Relaxed structures: Zn2SSe

One point defect at a time was put into Zn2SSe: Zn-on-S antisite (site 1 of 3); Li interstitial. The perfect cell has 24 atoms. Its lattice was held, and the atoms relaxed.

Zn2SSe (Pmm2), relaxed in PBEsol (VASP):
{"group": "Pmm2", "cell": {"a": 3.891, "b": 3.891, "c": 16.488}, "sites": [["S", "1b", 0, 0.5, 0.2561], ["S", "1c", 0.5, 0, 0.4137], ["S", "1c", 0.5, 0, 0.7469], ["Se", "1b", 0, 0.5, 0.5802], ["Se", "1b", 0, 0.5, 0.9137], ["Se", "1c", 0.5, 0, 0.0894], ["Zn", "1a", 0, 0, 0.0015], ["Zn", "1a", 0, 0, 0.3349], ["Zn", "1a", 0, 0, 0.668], ["Zn", "1d", 0.5, 0.5, 0.1774], ["Zn", "1d", 0.5, 0.5, 0.4924], ["Zn", "1d", 0.5, 0.5, 0.8258]]}

A neutral Zn-on-S antisite (site 1 of 3) in Zn2SSe (Pmm2), 24-atom cell, spin-polarized, relaxed in r2SCAN (VASP):
24
Lattice="-3.9087 3.9095 0 -3.9087 -3.9095 0 3.9087 0 16.5823" pbc="T T T"
Se -5.863 0 1.456
Se -1.954 0 1.456
Zn -1.842 -1.955 2.916
Zn -2.066 1.955 2.916
Zn -3.909 -1.955 4.216
S -3.909 1.955 4.259
Zn 0 -0.087 5.588
Zn -3.909 0.087 5.588
S -5.863 0 6.894
S -1.954 0 6.894
Zn -1.968 -1.955 8.202
Zn -1.94 1.955 8.202
Se 0 -1.955 9.63
Se 0 1.955 9.658
Zn -3.909 0.009 11.086
Zn 0 -0.009 11.086
S -1.954 0 12.383
S 1.954 0 12.383
Zn -1.964 -1.955 13.68
Zn -1.944 1.955 13.68
Se 0 -1.955 15.11
Se 0 1.955 15.145
Zn 0 -3.893 16.571
Zn 0 -0.016 16.571

A neutral Zn-on-S antisite (site 1 of 3) in Zn2SSe (Pmm2), 24-atom cell, spin-polarized, relaxed in PBEsol (VASP) (doubtful):
24
Lattice="-3.8912 3.8914 0 -3.8912 -3.8914 0 3.8912 0 16.4882" pbc="T T T"
Se -5.837 0 1.441
Se -1.946 0 1.441
Zn -1.825 -1.946 2.884
Zn -2.066 1.946 2.884
Zn -3.891 -1.946 4.171
S -3.891 1.946 4.242
Zn 0 -0.081 5.576
Zn -3.891 0.081 5.576
S -5.837 0 6.862
S -1.946 0 6.862
Zn -1.964 -1.946 8.16
Zn -1.928 1.946 8.16
Se 0 -1.946 9.575
Se 0 1.946 9.615
Zn -3.891 0.014 11.03
Zn 0 -0.014 11.03
S -1.946 0 12.313
S 1.946 0 12.313
Zn -1.962 -1.946 13.599
Zn -1.929 1.946 13.599
Se 0 -1.946 15.007
Se 0 1.946 15.063
Zn 0 -3.867 16.471
Zn 0 -0.025 16.471

A neutral Li interstitial in Zn2SSe (Pmm2), 24-atom cell, relaxed in r2SCAN (VASP):
25
Lattice="-3.9087 3.9095 0 -3.9087 -3.9095 0 3.9087 0 16.5823" pbc="T T T"
Li -3.909 -1.955 1.536
Se -5.863 0 1.486
Se -1.954 0 1.486
Zn -1.819 -1.955 3.059
Zn -2.089 1.955 3.059
S -3.909 -1.955 4.229
S -3.909 1.955 4.408
Zn -3.909 -0.057 5.626
Zn 0 0.057 5.626
S -5.863 0 6.895
S -1.954 0 6.895
Zn -1.938 -1.955 8.19
Zn -1.971 1.955 8.19
Se 0 -1.955 9.632
Se 0 1.955 9.602
Zn -3.909 -0.014 11.048
Zn 0 0.014 11.048
S -1.954 0 12.339
S 1.954 0 12.339
Zn -1.899 -1.955 13.61
Zn -2.009 1.955 13.61
Se 0 1.955 14.998
Se 0 -1.955 15.151
Zn 0 0.117 16.496
Zn 0 3.792 16.496

A neutral Li interstitial in Zn2SSe (Pmm2), 24-atom cell, relaxed in PBEsol (VASP):
25
Lattice="-3.8912 3.8914 0 -3.8912 -3.8914 0 3.8912 0 16.4882" pbc="T T T"
Li -3.891 -1.946 1.512
Se -5.837 0 1.481
Se -1.946 0 1.481
Zn -1.82 -1.946 3.039
Zn -2.071 1.946 3.039
S -3.891 -1.946 4.214
S -3.891 1.946 4.379
Zn -3.891 -0.053 5.593
Zn 0 0.053 5.593
S -5.837 0 6.854
S -1.946 0 6.854
Zn -1.929 -1.946 8.138
Zn -1.962 1.946 8.138
Se 0 1.946 9.544
Se 0 -1.946 9.578
Zn -3.891 -0.016 10.988
Zn 0 0.016 10.988
S -1.946 0 12.269
S 1.946 0 12.269
Zn -1.889 -1.946 13.535
Zn -2.002 1.946 13.535
Se 0 1.946 14.913
Se 0 -1.946 15.068
Zn 0 0.117 16.41
Zn 0 3.774 16.41
